Relaxed structures from a DFT study of Rh on In's site in ZnInGaO4 (R3m)

They can include metastable forms and reference structures, such as a clean host or a free molecule. Learned potentials proposed many of the starting structures, and made any amorphous part.

A periodic cell (Ga9In8O36RhZn9), relaxed in r2SCAN:
63
Lattice="-4.966 -8.6013 0 4.966 -8.6013 0 -1.6553 -4.7785 8.5883" pbc="T T T"
Zn -4.964 -8.603 0.014
Zn -0.003 -5.734 0.002
O 0.017 -15.264 0.538
O -3.29 -9.57 0.546
O 0.002 -9.569 0.55
O 3.296 -9.586 0.538
O -1.646 -12.422 0.55
O 1.667 -12.432 0.587
O -1.675 -6.687 0.558
O 1.664 -6.697 0.556
O -0.012 -3.809 0.557
O 0.001 -17.202 2.397
Ga 0.006 -15.308 2.526
O -1.639 -14.339 2.525
Ga -1.647 -12.421 2.522
Ga 1.657 -12.424 2.544
O -3.306 -11.46 2.531
O 0.004 -11.47 2.518
Ga 0.002 -9.565 2.521
Ga 3.329 -9.552 2.526
Ga -3.323 -9.548 2.527
O -1.658 -8.608 2.53
O 1.667 -8.613 2.527
Ga -1.662 -6.689 2.531
Ga 1.66 -6.692 2.527
O 0 -5.733 2.488
Ga -0.003 -3.815 2.531
O 1.645 -14.34 2.566
O 3.31 -11.455 2.564
O -1.565 -18.101 4.498
O -0.005 -15.398 4.498
O -3.32 -15.285 4.477
O -4.962 -12.437 4.485
O -1.653 -12.422 4.477
O 1.654 -12.422 4.492
O 0 -9.559 4.477
O -3.398 -9.505 4.496
O -1.641 -6.687 4.486
Rh 0 -17.204 5.537
In -1.646 -14.351 5.532
In 1.648 -14.352 5.535
In -3.317 -11.453 5.535
In 3.322 -11.452 5.537
In -1.67 -8.602 5.536
In 1.674 -8.6 5.532
In -0.001 -11.467 5.554
In -0.001 -5.733 5.568
O -1.575 -16.292 6.571
O -3.302 -13.375 6.608
O -0.004 -13.385 6.597
O -1.66 -10.508 6.613
O 1.659 -10.504 6.598
O -4.961 -10.421 6.564
O -3.389 -7.695 6.563
O 0.002 -7.654 6.609
O -1.66 -4.775 6.623
Zn 0.001 -19.089 8.534
Zn 1.634 -16.261 8.534
Zn -1.627 -16.266 8.55
Zn -3.307 -13.381 8.576
Zn 0.003 -13.39 8.567
Zn 1.664 -10.512 8.568
Zn 0.002 -7.65 8.576

A periodic cell (Ga9In8O36RhZn9, charge +2, atomic moments summing to 2 μB), relaxed in r2SCAN:
63
Lattice="-4.966 -8.6013 0 4.966 -8.6013 0 -1.6553 -4.7785 8.5883" pbc="T T T"
Zn 0.03 -11.486 0.015
Zn -4.961 -8.606 0.002
Zn -0.004 -5.731 0.01
O 0.02 -15.258 0.5
O -1.653 -12.429 0.541
O -3.286 -9.571 0.525
O 0.004 -9.558 0.542
O 3.291 -9.59 0.506
O 1.663 -6.697 0.549
O 1.68 -12.44 0.592
O -1.676 -6.681 0.567
O -0.015 -3.807 0.566
O -0.003 -17.201 2.377
Ga 0.004 -15.313 2.473
O -1.627 -14.35 2.549
Ga -1.645 -12.423 2.513
Ga 1.653 -12.424 2.547
O 0.004 -11.47 2.487
Ga 0.003 -9.566 2.514
Ga -3.326 -9.546 2.481
Ga 3.329 -9.549 2.48
Ga -1.667 -6.693 2.542
Ga 1.665 -6.695 2.53
O 0.001 -5.731 2.531
Ga -0.001 -3.807 2.54
O 1.628 -14.351 2.602
O -3.304 -11.448 2.566
O 3.309 -11.439 2.596
O -1.669 -8.613 2.563
O 1.679 -8.617 2.552
O -1.498 -18.054 4.512
O -0.009 -15.493 4.514
O -3.294 -15.297 4.506
O -4.962 -12.398 4.52
O -1.637 -12.422 4.47
O 1.639 -12.417 4.49
O 0.002 -9.574 4.472
O -3.461 -9.464 4.503
O -1.669 -6.7 4.519
Rh 0.002 -17.205 5.542
In -1.663 -14.328 5.525
In 1.662 -14.326 5.522
In -3.29 -11.474 5.512
In 3.299 -11.477 5.52
In -1.641 -8.61 5.519
In 1.645 -8.6 5.521
In -0.004 -11.467 5.55
In 0 -5.732 5.585
O -1.498 -16.341 6.577
O -3.3 -13.365 6.606
O -0.004 -13.428 6.57
O -1.691 -10.494 6.599
O 1.689 -10.489 6.571
O -4.957 -10.31 6.558
O -3.471 -7.749 6.562
O -0.003 -7.659 6.605
O -1.664 -4.771 6.614
Zn 1.639 -16.268 8.565
Zn -3.303 -13.374 8.575
Zn -0.002 -13.388 8.554
Zn -4.955 -10.487 8.564
Zn 1.659 -10.51 8.554
Zn 0 -7.654 8.573

A periodic cell (Ga9In8O36RhZn9, charge +4), relaxed in r2SCAN:
63
Lattice="-4.966 -8.6013 0 4.966 -8.6013 0 -1.6553 -4.7785 8.5883" pbc="T T T"
Zn -1.635 -8.558 0.012
Zn -3.223 -5.703 0.008
Zn 0.023 -5.702 0.029
Zn -1.655 -2.903 0.065
Zn 0.007 -11.48 0.164
O 0.017 -15.217 0.318
O -3.301 -9.579 0.388
O 3.223 -9.6 0.521
O -1.694 -12.45 0.614
O 1.664 -12.446 0.606
O -0.008 -9.547 0.558
O -1.624 -6.66 0.582
O 1.686 -6.703 0.563
O 0.042 -3.788 0.628
O -0.059 -17.197 2.197
Ga 0.018 -15.309 2.205
Ga -3.349 -9.503 2.255
O 1.616 -14.391 2.534
O -0.004 -11.469 2.475
Ga -0.04 -9.551 2.534
Ga 3.286 -9.561 2.502
O -1.721 -8.603 2.518
Ga 1.7 -6.695 2.543
Ga 1.646 -12.453 2.566
Ga -1.653 -12.424 2.566
O 3.298 -11.454 2.625
O 1.646 -8.617 2.641
Ga -1.633 -6.677 2.568
O 0.046 -5.718 2.565
Ga 0.023 -3.782 2.581
O -1.536 -14.399 2.666
O -3.296 -11.307 2.751
O -3.68 -8.682 4.345
O 0.541 -15.997 4.36
O -3.251 -15.277 4.533
O -1.657 -12.453 4.499
O 1.604 -12.501 4.493
O -4.95 -12.391 4.548
O -0.114 -9.578 4.473
O -1.628 -6.683 4.525
O -1.538 -18.094 4.572
In 1.611 -8.636 5.417
In -0.022 -11.485 5.528
In 3.259 -11.488 5.487
In 1.711 -14.372 5.629
In -1.738 -14.309 5.616
In -3.301 -11.557 5.556
In -1.644 -8.549 5.631
In 0 -5.739 5.593
Rh -0.099 -17.25 5.775
O -0.036 -13.513 6.528
O 1.622 -10.504 6.529
O -1.514 -16.304 6.617
O -3.331 -13.375 6.649
O -1.778 -10.487 6.556
O -4.894 -10.355 6.572
O 0.05 -7.674 6.593
O -1.659 -4.754 6.602
O -3.414 -7.739 6.701
Zn 3.234 -13.414 8.54
Zn 1.607 -10.481 8.478
Zn 0.014 -7.677 8.53
Zn -0.025 -13.391 8.55

A periodic cell (Ga9In8O36RhZn9, charge +4, atomic moments summing to 3.8 μB), relaxed in r2SCAN:
63
Lattice="-4.966 -8.6013 0 4.966 -8.6013 0 -1.6553 -4.7785 8.5883" pbc="T T T"
Zn -0.003 -17.2 0.012
Zn -0.01 -5.728 0.003
Zn 0.02 -11.48 0.057
O 0.021 -15.252 0.482
O -1.664 -12.431 0.527
O -3.279 -9.575 0.51
O 3.288 -9.595 0.483
O 0.002 -9.547 0.526
O 1.661 -6.696 0.531
O 1.681 -12.441 0.579
O -1.673 -6.682 0.561
O -0.013 -3.811 0.56
O -0.001 -17.201 2.317
O 0.007 -11.472 2.438
Ga 0.004 -15.305 2.482
O -1.627 -14.35 2.523
Ga -1.647 -12.421 2.527
Ga -3.32 -9.55 2.493
Ga 0.001 -9.566 2.528
Ga 3.326 -9.552 2.485
O 1.682 -8.621 2.527
Ga 1.67 -6.699 2.537
O 0.005 -5.737 2.527
O 1.629 -14.351 2.582
Ga 1.654 -12.423 2.567
O -3.305 -11.445 2.557
O 3.312 -11.438 2.575
O -1.671 -8.615 2.555
Ga -1.667 -6.696 2.556
Ga 0.001 -3.809 2.555
O -1.463 -18.038 4.515
O -0.009 -15.52 4.515
O -3.278 -15.31 4.515
O -4.968 -12.397 4.531
O -1.631 -12.418 4.47
O 1.641 -12.414 4.496
O 0.006 -9.582 4.471
O -3.502 -9.446 4.51
O -1.677 -6.702 4.532
In -1.662 -14.32 5.524
In 1.664 -14.32 5.525
In -3.291 -11.482 5.509
In 3.301 -11.482 5.528
In -1.632 -8.611 5.513
In 1.639 -8.604 5.523
Rh -0.003 -17.2 5.578
In -0.002 -11.467 5.555
In 0.004 -5.735 5.598
O -1.468 -16.354 6.601
O -3.296 -13.367 6.609
O -0.001 -13.437 6.569
O -1.707 -10.483 6.594
O 1.703 -10.481 6.57
O -4.956 -10.294 6.574
O -3.494 -7.763 6.575
O -0.002 -7.662 6.609
O -1.662 -4.773 6.64
Zn -0.006 -13.379 8.547
Zn 1.649 -10.507 8.55
Zn -3.303 -13.363 8.567
Zn -4.951 -10.486 8.581
Zn -3.327 -7.672 8.583
Zn -0.009 -7.658 8.567

A periodic cell (Ga9In8O36RhZn9, charge +1, atomic moments summing to 1 μB), relaxed in r2SCAN:
63
Lattice="-4.966 -8.6013 0 4.966 -8.6013 0 -1.6553 -4.7785 8.5883" pbc="T T T"
Zn -4.959 -8.606 0.006
Zn -0.002 -5.734 0.008
O 0.02 -15.263 0.518
O -1.651 -12.43 0.547
O -3.285 -9.572 0.537
O 0.006 -9.56 0.547
O 3.296 -9.589 0.519
O 1.668 -12.433 0.59
O -1.681 -6.68 0.562
O 1.666 -6.698 0.555
O -0.021 -3.807 0.562
O 0.007 -17.206 2.389
Ga 0.008 -15.315 2.494
O -1.629 -14.35 2.542
Ga -1.644 -12.426 2.517
Ga 1.653 -12.422 2.545
O -3.305 -11.461 2.547
O 0.003 -11.47 2.507
Ga -3.315 -9.553 2.504
Ga 0.008 -9.565 2.517
Ga 3.335 -9.551 2.495
O -1.657 -8.608 2.546
O 1.681 -8.616 2.544
Ga -1.666 -6.689 2.538
Ga 1.661 -6.693 2.529
O -0.003 -5.731 2.511
Ga -0.005 -3.812 2.537
O 1.633 -14.345 2.592
O 3.308 -11.443 2.589
O -1.518 -18.045 4.507
O -0.03 -15.467 4.506
O -3.319 -15.286 4.489
O -4.971 -12.413 4.506
O -1.642 -12.43 4.474
O 1.649 -12.419 4.491
O 0.011 -9.566 4.475
O -3.412 -9.498 4.497
O -1.667 -6.691 4.507
Rh 0.003 -17.204 5.538
In -1.665 -14.342 5.536
In 1.652 -14.34 5.525
In -3.297 -11.462 5.518
In 3.314 -11.462 5.526
In -1.653 -8.616 5.519
In 1.658 -8.589 5.536
In -0.001 -11.467 5.552
In -0.004 -5.73 5.575
O -1.556 -16.303 6.574
O -3.308 -13.363 6.609
O 0.006 -13.411 6.577
O -1.666 -10.505 6.609
O 1.685 -10.501 6.577
O -4.94 -10.344 6.557
O -3.443 -7.751 6.557
O -0.012 -7.655 6.609
O -1.667 -4.771 6.618
Zn 0.002 -19.085 8.55
Zn -1.633 -16.261 8.574
Zn 1.631 -16.265 8.551
Zn -3.304 -13.375 8.578
Zn 0.003 -13.388 8.555
Zn 1.662 -10.513 8.556
Zn -0.001 -7.655 8.577

A periodic cell (Ga9In8O36RhZn9, charge +3, atomic moments summing to 2.9 μB), relaxed in r2SCAN:
63
Lattice="-4.966 -8.6013 0 4.966 -8.6013 0 -1.6553 -4.7785 8.5883" pbc="T T T"
Zn 0.027 -11.486 0.042
Zn -4.961 -8.604 0.008
Zn -0.007 -5.731 0.007
O 0.02 -15.253 0.487
O -1.659 -12.432 0.537
O -3.284 -9.573 0.516
O 0.005 -9.552 0.537
O 3.288 -9.593 0.49
O 1.664 -6.697 0.539
O 1.686 -12.444 0.592
O -1.672 -6.683 0.569
O -0.013 -3.811 0.569
O -0.009 -17.196 2.337
Ga 0.002 -15.305 2.47
O -1.628 -14.352 2.542
Ga -1.647 -12.422 2.516
O 0.006 -11.471 2.464
Ga 0.003 -9.566 2.517
Ga 3.324 -9.55 2.475
Ga -3.323 -9.548 2.472
O 1.683 -8.617 2.543
Ga -1.668 -6.696 2.546
Ga 1.667 -6.696 2.533
O 0.003 -5.735 2.538
Ga 0 -3.808 2.545
O 1.626 -14.352 2.601
Ga 1.655 -12.424 2.555
O -3.306 -11.446 2.572
O 3.311 -11.433 2.597
O -1.67 -8.615 2.569
O -1.469 -18.037 4.517
O -0.013 -15.514 4.516
O -3.288 -15.304 4.513
O -4.967 -12.4 4.528
O -1.633 -12.422 4.468
O 1.639 -12.414 4.492
O 0.008 -9.579 4.469
O -3.49 -9.452 4.502
O -1.675 -6.702 4.529
In -1.665 -14.325 5.523
In 1.662 -14.322 5.518
In -3.289 -11.478 5.506
In -0.005 -11.467 5.546
In 3.302 -11.479 5.517
In -1.635 -8.613 5.509
In 1.642 -8.597 5.522
Rh 0.003 -17.202 5.568
In 0 -5.733 5.598
O -1.482 -16.346 6.592
O -3.298 -13.365 6.604
O 0 -13.433 6.566
O -1.699 -10.487 6.594
O 1.699 -10.483 6.565
O -4.957 -10.301 6.569
O -3.488 -7.756 6.572
O -0.005 -7.662 6.603
O -1.67 -4.769 6.628
Zn -0.007 -13.385 8.549
Zn 1.655 -10.505 8.548
Zn -3.303 -13.373 8.569
Zn -4.946 -10.488 8.576
Zn -3.323 -7.675 8.58
Zn -0.003 -7.657 8.568

A periodic cell (Ga25In24O100RhZn25), relaxed in r2SCAN:
175
Lattice="-8.2766 -4.7785 8.5883 0 9.557 8.5883 -8.2766 4.7785 -8.5883" pbc="T T T"
O -8.275 4.777 -6.173
Ga -9.913 3.831 -6.069
Ga -6.636 3.831 -6.068
Ga -8.275 6.669 -6.069
O -9.838 3.874 -4.1
O -6.712 3.875 -4.1
O -8.275 6.582 -4.099
In -9.918 1.936 -3.057
In -6.633 1.936 -3.056
In -11.556 4.775 -3.055
Rh -8.276 4.776 -3.059
In -4.993 4.775 -3.056
In -9.914 7.619 -3.055
In -6.636 7.62 -3.057
In -8.275 10.506 -3.05
In -13.237 1.912 -3.05
In -3.314 1.913 -3.049
O -11.58 2.868 -1.993
O -4.971 2.869 -1.993
O -8.276 2.965 -2.028
O -9.842 5.682 -2.026
O -6.707 5.684 -2.028
O -8.275 8.593 -1.993
Zn -8.275 2.891 -0.052
Zn -6.642 5.72 -0.052
Zn -11.585 2.867 -0.023
Zn -4.967 2.867 -0.022
Zn -9.908 5.719 -0.049
Zn -8.276 8.599 -0.023
O -9.921 1.918 0.537
O -6.631 1.917 0.538
O -11.575 4.783 0.537
O -4.976 4.783 0.538
O -9.93 7.632 0.537
O -6.622 7.632 0.537
O -13.242 1.911 0.55
O -3.309 1.91 0.552
O -8.274 4.776 0.563
O -8.276 10.512 0.55
Ga -11.589 -0.956 2.519
Ga -8.275 -0.956 2.519
Ga -4.961 -0.957 2.519
O -13.252 -0.006 2.517
O -9.932 0.001 2.498
O -6.617 0 2.499
O -3.297 -0.007 2.517
Ga -13.243 1.909 2.521
Ga -9.928 1.912 2.515
Ga -6.622 1.911 2.515
Ga -3.307 1.909 2.522
O -14.906 2.858 2.518
O -11.585 2.866 2.494
O -8.275 2.864 2.511
O -4.965 2.866 2.494
O -1.643 2.858 2.518
Ga -14.898 4.774 2.519
Ga -11.583 4.779 2.515
Ga -8.274 4.777 2.523
Ga -4.967 4.779 2.515
Ga -1.652 4.774 2.519
O -13.24 5.73 2.498
O -9.93 5.733 2.507
O -6.619 5.733 2.51
O -3.309 5.73 2.498
Ga -13.24 7.644 2.519
Ga -9.93 7.641 2.514
Ga -6.62 7.641 2.514
Ga -3.31 7.644 2.519
O -11.582 8.601 2.498
O -8.275 8.599 2.494
O -4.967 8.601 2.498
Ga -11.584 10.514 2.519
Ga -8.275 10.514 2.521
Ga -4.967 10.514 2.519
O -9.929 11.479 2.518
O -6.621 11.479 2.517
O -11.599 -0.955 4.468
O -8.275 -0.954 4.469
O -4.951 -0.955 4.468
O -13.241 1.91 4.47
O -9.934 1.909 4.47
O -6.616 1.909 4.471
O -3.309 1.91 4.471
O -14.901 4.766 4.467
O -11.588 4.775 4.47
O -8.276 4.777 4.473
O -4.962 4.774 4.471
O -1.649 4.764 4.468
O -13.239 7.643 4.468
O -9.93 7.647 4.469
O -6.621 7.647 4.47
O -3.312 7.643 4.469
O -11.578 10.521 4.467
O -8.276 10.511 4.47
O -4.973 10.522 4.468
In -8.275 -2.866 5.542
In -9.939 0 5.541
In -6.611 -0.001 5.541
In -11.589 2.864 5.543
In -8.276 2.863 5.542
In -4.961 2.863 5.544
In -13.245 5.726 5.54
In -9.933 5.734 5.542
In -6.618 5.734 5.542
In -3.306 5.725 5.541
In -14.895 8.599 5.542
In -11.582 8.606 5.54
In -8.275 8.603 5.543
In -4.97 8.606 5.541
In -1.656 8.598 5.542
O -9.935 -1.912 6.597
O -6.615 -1.912 6.597
O -4.944 0.949 6.601
O -11.606 0.95 6.601
O -8.275 0.951 6.602
O -13.255 3.807 6.6
O -9.933 3.821 6.603
O -6.618 3.821 6.603
O -3.295 3.806 6.601
O -14.898 6.684 6.597
O -11.589 6.691 6.601
O -8.276 6.691 6.603
O -4.962 6.69 6.602
O -1.653 6.684 6.597
O -13.239 9.559 6.597
O -9.925 9.575 6.6
O -6.627 9.575 6.601
O -3.312 9.559 6.597
Zn -9.931 -1.913 8.567
Zn -6.621 -1.913 8.566
Zn -11.588 0.955 8.57
Zn -8.276 0.953 8.571
Zn -4.963 0.955 8.57
Zn -13.243 3.82 8.569
Zn -9.931 3.823 8.571
Zn -6.622 3.823 8.572
Zn -3.309 3.82 8.57
Zn -14.897 6.69 8.566
Zn -11.589 6.69 8.57
Zn -8.276 6.689 8.572
Zn -4.963 6.69 8.571
Zn -1.655 6.69 8.566
Zn -13.243 9.556 8.566
Zn -9.93 9.558 8.569
Zn -6.621 9.558 8.569
Zn -3.309 9.556 8.567
O -8.276 -2.855 9.127
O -9.934 -0.004 9.138
O -6.618 -0.004 9.138
O -11.586 2.867 9.137
O -8.276 2.865 9.137
O -4.966 2.867 9.137
O -13.246 5.733 9.137
O -9.933 5.734 9.137
O -6.62 5.734 9.137
O -3.306 5.732 9.138
O -14.886 8.594 9.127
O -11.588 8.604 9.137
O -8.276 8.6 9.137
O -4.964 8.604 9.138
O -1.666 8.594 9.127
O -8.275 0.954 11.087
Ga -8.275 2.866 11.107
O -9.931 3.821 11.088
O -6.619 3.821 11.088
Ga -9.931 5.733 11.107
Ga -6.62 5.733 11.107
O -11.587 6.689 11.086
O -8.275 6.689 11.088
O -4.963 6.689 11.087
O -8.275 2.866 13.057
O -9.932 5.733 13.058
O -6.62 5.733 13.057
O -8.275 4.777 15.191
Zn -8.275 4.777 17.166

A periodic cell (Ga25In24O100RhZn25, charge +1, atomic moments summing to 1 μB), relaxed in r2SCAN:
175
Lattice="-8.2766 -4.7785 8.5883 0 9.557 8.5883 -8.2766 4.7785 -8.5883" pbc="T T T"
O -8.267 4.773 -6.18
Ga -9.904 3.837 -6.102
Ga -6.63 3.828 -6.085
Ga -8.275 6.659 -6.102
O -9.791 3.932 -4.083
O -6.727 3.884 -4.091
O -8.301 6.513 -4.084
In -13.243 1.913 -3.06
In -9.928 1.926 -3.064
In -6.617 1.926 -3.064
In -3.305 1.908 -3.056
In -4.977 4.767 -3.064
In -6.632 7.634 -3.063
In -8.278 10.511 -3.06
In -11.573 4.789 -3.05
Rh -8.274 4.777 -3.044
In -9.934 7.628 -3.05
O -11.555 2.876 -2.007
O -4.973 2.871 -1.996
O -8.258 3.042 -2.03
O -6.763 5.63 -2.03
O -9.831 5.675 -2.017
O -8.268 8.568 -2.007
Zn -11.589 2.867 -0.023
Zn -8.284 2.902 -0.021
Zn -4.965 2.866 -0.018
Zn -9.924 5.73 -0.025
Zn -6.655 5.723 -0.021
Zn -8.278 8.603 -0.023
O -9.924 1.927 0.535
O -6.64 1.929 0.531
O -11.579 4.778 0.539
O -4.99 4.786 0.531
O -9.927 7.639 0.539
O -6.631 7.63 0.535
O -13.247 1.912 0.556
O -3.306 1.909 0.558
O -8.288 4.785 0.57
O -8.28 10.516 0.556
Ga -11.587 -0.956 2.516
Ga -8.274 -0.954 2.518
Ga -4.958 -0.954 2.519
O -13.257 -0.007 2.534
O -9.933 0.005 2.495
O -6.613 0.006 2.497
O -3.28 -0.012 2.537
Ga -13.252 1.907 2.526
Ga -9.932 1.914 2.52
Ga -6.623 1.915 2.518
Ga -3.303 1.907 2.526
O -14.922 2.848 2.543
O -1.629 2.846 2.537
O -11.598 2.86 2.507
O -8.279 2.868 2.509
O -4.961 2.865 2.493
Ga -14.902 4.773 2.518
Ga -11.588 4.777 2.521
Ga -8.281 4.781 2.537
Ga -4.97 4.778 2.518
Ga -1.653 4.771 2.519
O -13.244 5.728 2.499
O -9.937 5.737 2.51
O -6.623 5.736 2.509
O -3.312 5.723 2.497
Ga -13.242 7.645 2.52
Ga -9.931 7.647 2.521
Ga -6.623 7.645 2.52
Ga -3.311 7.642 2.518
O -11.582 8.606 2.499
O -8.276 8.614 2.507
O -4.971 8.6 2.495
Ga -11.585 10.519 2.518
Ga -8.277 10.524 2.526
Ga -4.965 10.513 2.516
O -9.928 11.499 2.543
O -6.622 11.485 2.534
O -11.594 -0.957 4.465
O -8.275 -0.95 4.466
O -4.948 -0.95 4.47
O -13.269 1.906 4.492
O -9.941 1.911 4.474
O -6.62 1.914 4.473
O -3.315 1.914 4.479
O -14.905 4.764 4.467
O -11.593 4.773 4.475
O -8.281 4.781 4.482
O -4.968 4.775 4.473
O -1.651 4.759 4.47
O -13.238 7.643 4.468
O -3.315 7.64 4.465
O -9.931 7.653 4.475
O -6.626 7.653 4.474
O -11.579 10.526 4.467
O -8.285 10.538 4.492
O -4.969 10.519 4.465
In -8.275 -2.867 5.529
In -9.934 0.002 5.541
In -6.618 0.005 5.54
In -8.28 2.866 5.549
In -13.244 5.73 5.543
In -6.622 5.737 5.55
In -3.314 5.729 5.54
In -14.898 8.601 5.53
In -11.584 8.605 5.543
In -4.969 8.602 5.541
In -1.655 8.6 5.529
In -11.59 2.867 5.554
In -4.972 2.87 5.554
In -9.936 5.736 5.551
In -8.278 8.604 5.554
O -9.934 -1.911 6.591
O -6.612 -1.909 6.589
O -11.616 0.947 6.601
O -8.278 0.951 6.607
O -4.949 0.952 6.608
O -13.265 3.801 6.604
O -9.937 3.822 6.608
O -6.624 3.824 6.609
O -3.299 3.809 6.608
O -14.902 6.682 6.591
O -11.594 6.694 6.606
O -8.279 6.694 6.608
O -4.963 6.693 6.607
O -1.653 6.68 6.589
O -13.239 9.564 6.591
O -9.925 9.587 6.604
O -6.628 9.585 6.601
O -3.313 9.558 6.591
Zn -9.932 -1.914 8.556
Zn -6.621 -1.912 8.553
Zn -11.591 0.953 8.574
Zn -8.279 0.951 8.576
Zn -4.969 0.956 8.579
Zn -13.245 3.82 8.577
Zn -9.932 3.823 8.577
Zn -6.623 3.824 8.578
Zn -3.312 3.825 8.579
Zn -14.899 6.688 8.557
Zn -11.59 6.692 8.576
Zn -8.276 6.69 8.577
Zn -4.963 6.694 8.576
Zn -1.655 6.69 8.553
Zn -13.241 9.559 8.557
Zn -9.93 9.56 8.577
Zn -6.621 9.562 8.574
Zn -3.309 9.559 8.556
O -8.275 -2.862 9.11
O -9.939 -0.014 9.14
O -6.621 -0.014 9.142
O -11.59 2.863 9.136
O -8.277 2.862 9.137
O -4.965 2.866 9.14
O -13.253 5.734 9.138
O -9.935 5.736 9.136
O -6.617 5.737 9.137
O -3.299 5.741 9.142
O -14.884 8.593 9.119
O -11.592 8.611 9.138
O -8.274 8.606 9.136
O -4.958 8.614 9.14
O -1.66 8.597 9.11
O -8.278 0.951 11.089
Ga -8.277 2.867 11.105
O -9.933 3.821 11.087
O -6.62 3.822 11.088
Ga -9.931 5.733 11.104
Ga -6.621 5.735 11.104
O -11.588 6.691 11.085
O -8.275 6.692 11.087
O -4.963 6.694 11.089
O -8.277 2.863 13.052
O -9.932 5.734 13.051
O -6.619 5.736 13.052
O -8.275 4.777 15.175
Zn -8.27 4.774 17.138

A periodic cell (Ga9In8O36RhZn9, charge +2, net moment 2 μB), relaxed in HSE06:
63
Lattice="-4.966 -8.6013 0 4.966 -8.6013 0 -1.6553 -4.7785 8.5883" pbc="T T T"
Zn 1.673 -14.299 0.023
Zn 0.019 -11.479 0.019
O 0.02 -15.269 0.467
O -3.29 -9.571 0.535
O 3.293 -9.58 0.515
O -1.654 -12.443 0.556
O 1.671 -12.433 0.605
O 0.001 -9.554 0.553
O -1.669 -6.669 0.577
O 1.658 -6.692 0.563
O -0.01 -3.813 0.572
O -0.001 -17.204 2.391
Ga 0.002 -15.327 2.409
Ga -1.639 -12.436 2.512
Ga 1.645 -12.428 2.548
O 0 -11.466 2.503
Ga 0.001 -9.558 2.52
Ga -3.32 -9.548 2.481
Ga 3.325 -9.547 2.476
Ga 1.668 -6.694 2.534
Ga 0.004 -3.804 2.534
O -1.606 -14.373 2.567
O 1.61 -14.371 2.59
O -3.298 -11.451 2.579
O 3.31 -11.442 2.594
O -1.67 -8.605 2.561
O 1.679 -8.612 2.566
Ga -1.661 -6.69 2.55
O 0.006 -5.723 2.57
O -1.51 -18.054 4.527
O -3.287 -15.282 4.514
O -1.632 -12.453 4.468
O -4.962 -12.359 4.536
O 1.636 -12.448 4.48
O -0.002 -9.565 4.477
O -3.451 -9.459 4.521
O -1.671 -6.684 4.52
O -0.004 -15.596 4.55
In -3.268 -11.469 5.474
In -0.005 -11.474 5.525
In 3.278 -11.468 5.482
In -1.653 -8.606 5.525
In 1.656 -8.601 5.519
Rh -0.001 -17.198 5.559
In -1.674 -14.34 5.558
In 1.673 -14.343 5.556
In 0.004 -5.726 5.57
O -0.002 -13.443 6.549
O 1.678 -10.517 6.547
O -1.525 -16.338 6.572
O -3.309 -13.344 6.597
O -1.686 -10.518 6.574
O -4.956 -10.193 6.555
O -3.437 -7.741 6.562
O 0.001 -7.656 6.591
O -1.654 -4.753 6.587
Zn 1.646 -10.513 8.531
Zn 1.638 -16.266 8.572
Zn -3.308 -13.366 8.574
Zn -0.008 -13.383 8.554
Zn -1.658 -10.505 8.579
Zn 0.003 -7.656 8.564
Zn -1.649 -4.797 8.557

A periodic cell (Ga9In8O36RhZn9, charge +1, net moment 1 μB), relaxed in HSE06:
63
Lattice="-4.966 -8.6013 0 4.966 -8.6013 0 -1.6553 -4.7785 8.5883" pbc="T T T"
Zn -0.007 -5.731 0
O 0.018 -15.267 0.521
O -3.288 -9.57 0.545
O 3.299 -9.586 0.521
O -1.651 -12.43 0.555
O 1.665 -12.43 0.594
O 0.007 -9.558 0.554
O -1.681 -6.678 0.564
O 1.66 -6.694 0.564
O -0.023 -3.807 0.564
O 0.006 -17.206 2.399
Ga 0.005 -15.317 2.494
Ga -1.646 -12.429 2.521
Ga 1.651 -12.421 2.542
O 0.001 -11.468 2.512
Ga -3.317 -9.553 2.508
Ga 0.009 -9.562 2.521
Ga 3.336 -9.548 2.494
Ga -1.666 -6.69 2.536
Ga 1.663 -6.694 2.534
O -0.003 -5.732 2.524
Ga -0.005 -3.812 2.536
O -1.628 -14.353 2.552
O 1.631 -14.347 2.589
O -3.307 -11.462 2.552
O 3.309 -11.44 2.587
O -1.658 -8.607 2.551
O 1.684 -8.616 2.552
O -1.503 -18.039 4.52
O -0.028 -15.483 4.52
O -3.315 -15.289 4.496
O -4.972 -12.408 4.508
O -1.646 -12.432 4.479
O 1.653 -12.422 4.487
O 0.012 -9.561 4.48
O -3.423 -9.492 4.505
O -1.671 -6.693 4.509
Rh 0.006 -17.206 5.53
In -1.657 -14.35 5.537
In 1.651 -14.342 5.524
In -3.3 -11.458 5.519
In 0.001 -11.468 5.544
In 3.315 -11.46 5.524
In -1.658 -8.615 5.519
In 1.667 -8.592 5.537
In -0.002 -5.732 5.571
O -4.939 -10.325 6.539
O -3.46 -7.76 6.539
O -1.538 -16.313 6.562
O -3.304 -13.364 6.598
O 0.01 -13.41 6.568
O -1.661 -10.508 6.592
O 1.687 -10.505 6.569
O -0.009 -7.657 6.598
O -1.665 -4.771 6.599
Zn 0 -19.08 8.55
Zn -1.635 -16.259 8.572
Zn 1.626 -16.264 8.551
Zn -6.613 -13.385 8.583
Zn -3.305 -13.374 8.576
Zn 0.002 -13.384 8.557
Zn 1.659 -10.513 8.558
Zn -0.002 -7.653 8.575
